Crystal record: Mg2SnHg2Se5 (R3m)

Mg2SnHg2Se5 was derived from Cd2SnHg2Te5 (R3m; itself made from CdTe by substitution) by replacing Cd by Mg, then replacing Te by Se.

r2SCAN: meta-GGA DFT (VASP), gave the structure
PBEsol: plane-wave DFT (VASP), relaxed for itself
MACE-MPA-0: machine-learned potential, relaxed for itself

Computing times, on virtual CPUs of a shared Intel Xeon server
Method | k-points | One run
r2SCAN (VASP) | 9×9×9 | 3.8 min on 6 CPUs
PBEsol (VASP) | 9×9×9 | 3.9 min on 2 CPUs
OFR2 (VASP) | 9×9×9 | 3.6 min on 4 CPUs
SCAN (VASP) | 9×9×9 | 17 min on 4 CPUs
HSE06 (VASP) | 8×8×8 | 2.2 h on 16 CPUs
MACE-MPA-0 | n/a | under 1 s on 1 CPU
One run is the wall time to compute the 10-atom cell from scratch, at fixed geometry with those k-points, plus any analysis of its bands, orbitals and charges, which differs between methods. HSE06 (VASP) takes its exact exchange from every second k-point along each axis.

A machine-learned potential finds that this structure, once disturbed, distorts and gains at least 40 meV per atom. The density of states is a broadened average over interpolated bands, and can be 20% or more from the value at the Fermi level itself.

Trigonal, R3m (No. 160, hexagonal axes), with a = 4.018 Å, c = 49.677 Å
Mg 3a (0, 0, 0.0004), 3a (0, 0, 0.3961)
Sn 3a (0, 0, 0.7986)
Se 3a (0, 0, 0.6996), 3a (0, 0, 0.0941), 3a (0, 0, 0.4997), 3a (0, 0, 0.9016), 3a (0, 0, 0.3046)
Hg 3a (0, 0, 0.2028), 3a (0, 0, 0.6025)

At 0 K, MACE-MPA-0 finds it unstable, with imaginary vibration at the zone centre (down to 40i cm⁻¹).

Property | Method and value
Formation energy (eV/atom) | r2SCAN gives −0.684, PBEsol gives −0.616, MACE-MPA-0 gives −0.590
Volume per atom (Å³) | r2SCAN gives 23.16, PBEsol gives 22.59, MACE-MPA-0 gives 23.78
Density of states at E_F (states/eV per atom) | r2SCAN gives 0.15, PBEsol gives 0.15

It has no band gap in r2SCAN. It has none in HSE06 either.